Relaxed structures: CuAsSe2

In CuAsSe2, every Se atom was replaced by S or Te. Each began in the structure of CuAsSe2, and the atoms and the lattice relaxed within its symmetry.

CuAsS2 (P-4m2), held on the lattice of CuAsSe2, relaxed in PBEsol (VASP):
{"group": "P-4m2", "cell": {"a": 4.395, "c": 4.623}, "sites": [["As", "1c", 0.5, 0.5, 0.5], ["Cu", "1a", 0, 0, 0], ["S", "2g", 0, 0.5, 0.232]]}
